Relaxed structures: LaS

In LaS, every La atom was replaced by Y or Ba. Each began in the structure of LaS, and the atoms and the lattice relaxed within its symmetry.

YS (Fm-3m), relaxed in WC (GPAW):
{"group": "Fm-3m", "cell": {"a": 5.459}, "sites": [["S", "4b", 0, 0, 0.5], ["Y", "4a", 0, 0, 0]]}

BaS (Fm-3m), relaxed in WC (GPAW):
{"group": "Fm-3m", "cell": {"a": 6.35}, "sites": [["Ba", "4a", 0, 0, 0], ["S", "4b", 0, 0, 0.5]]}

YS (Fm-3m), held on the lattice of LaS, relaxed in WC (GPAW):
{"group": "Fm-3m", "cell": {"a": 5.814}, "sites": [["S", "4b", 0, 0, 0.5], ["Y", "4a", 0, 0, 0]]}
